Relaxed structures: AgB3P3

In AgB3P3, every Ag atom was replaced by Pd or Au. Each began in the structure of AgB3P3, and the atoms and the lattice relaxed within its symmetry.

AgB3P3 (Pm), unstable to distortion according to a learned potential, relaxed in LDA (SIESTA):
{"group": "Pm", "cell": {"a": 5.627, "b": 4.084, "c": 5.641, "beta": 119.55}, "sites": [["Ag", "1a", 0.6463, 0, 0.8441], ["B", "1b", 0.4128, 0.5, 0.0235], ["B", "1b", 0.7013, 0.5, 0.0059], ["B", "1b", 0.7238, 0.5, 0.7123], ["P", "1b", 0.0348, 0.5, 0.3364], ["P", "1b", 0.0629, 0.5, 0.721], ["P", "1b", 0.4181, 0.5, 0.3568]]}

PdB3P3 (Amm2), unstable to distortion according to a learned potential, relaxed in LDA (SIESTA):
{"group": "Amm2", "cell": {"a": 3.967, "b": 9.727, "c": 5.709}, "sites": [["B", "2b", 0.5, 0, 0.0515], ["B", "4e", 0.5, 0.1576, 0.1666], ["P", "2b", 0.5, 0, 0.7013], ["P", "4e", 0.5, 0.1811, 0.4897], ["Pd", "2a", 0, 0, 0.9345]]}

AuB3P3 (Pm), unstable to distortion according to a learned potential, relaxed in LDA (SIESTA):
{"group": "Pm", "cell": {"a": 5.65, "b": 4.02, "c": 5.692, "beta": 119.74}, "sites": [["Au", "1a", 0.6816, 0, 0.8555], ["B", "1b", 0.4051, 0.5, 0.023], ["B", "1b", 0.6937, 0.5, 0.0066], ["B", "1b", 0.7176, 0.5, 0.707], ["P", "1b", 0.0319, 0.5, 0.3378], ["P", "1b", 0.0595, 0.5, 0.7182], ["P", "1b", 0.4104, 0.5, 0.3519]]}
